Relaxed structures: CrTiNbN3

A uniaxial stress strained CrTiNbN3 along [0001]. Positive strain is tensile. The atoms and the rest of the lattice relaxed, so that the only stress is the imposed one.

CrTiNbN3 (P-3m1), spin-polarized, unstable to distortion according to a learned potential, relaxed in PBEsol (VASP):
{"group": "P-3m1", "cell": {"a": 3.008, "c": 14.415}, "sites": [["Cr", "2c", 0, 0, 0.2431], ["N", "1a", 0, 0, 0], ["N", "1b", 0, 0, 0.5], ["N", "2d", "1/3", "2/3", 0.1669], ["N", "2d", "1/3", "2/3", 0.6809], ["Nb", "2d", "1/3", "2/3", 0.4102], ["Ti", "2d", "1/3", "2/3", 0.9167]]}

CrTiNbN3 (P-3m1), +1.2% uniaxial strain along [0001], spin-polarized, relaxed in PBEsol (VASP):
{"group": "P-3m1", "cell": {"a": 2.996, "c": 14.589}, "sites": [["Cr", "2c", 0, 0, 0.2427], ["N", "1a", 0, 0, 0], ["N", "1b", 0, 0, 0.5], ["N", "2d", "1/3", "2/3", 0.1666], ["N", "2d", "1/3", "2/3", 0.6812], ["Nb", "2d", "1/3", "2/3", 0.4099], ["Ti", "2d", "1/3", "2/3", 0.9171]]}

CrTiNbN3 (P-3m1), +2.4% uniaxial strain along [0001], spin-polarized, relaxed in PBEsol (VASP):
{"group": "P-3m1", "cell": {"a": 2.985, "c": 14.762}, "sites": [["Cr", "2c", 0, 0, 0.2422], ["N", "1a", 0, 0, 0], ["N", "1b", 0, 0, 0.5], ["N", "2d", "1/3", "2/3", 0.1662], ["N", "2d", "1/3", "2/3", 0.6816], ["Nb", "2d", "1/3", "2/3", 0.4096], ["Ti", "2d", "1/3", "2/3", 0.9175]]}

CrTiNbN3 (P-3m1), +3.6% uniaxial strain along [0001], spin-polarized, relaxed in PBEsol (VASP):
{"group": "P-3m1", "cell": {"a": 2.974, "c": 14.935}, "sites": [["Cr", "2c", 0, 0, 0.2417], ["N", "1a", 0, 0, 0], ["N", "1b", 0, 0, 0.5], ["N", "2d", "1/3", "2/3", 0.1657], ["N", "2d", "1/3", "2/3", 0.6821], ["Nb", "2d", "1/3", "2/3", 0.4093], ["Ti", "2d", "1/3", "2/3", 0.9178]]}

CrTiNbN3 (P-3m1), +3.6% uniaxial strain along [0001], other dimensions held, spin-polarized, relaxed in PBEsol (VASP):
{"group": "P-3m1", "cell": {"a": 3.008, "c": 14.935}, "sites": [["Cr", "2c", 0, 0, 0.2422], ["N", "1a", 0, 0, 0], ["N", "1b", 0, 0, 0.5], ["N", "2d", "1/3", "2/3", 0.1662], ["N", "2d", "1/3", "2/3", 0.6805], ["Nb", "2d", "1/3", "2/3", 0.4103], ["Ti", "2d", "1/3", "2/3", 0.918]]}
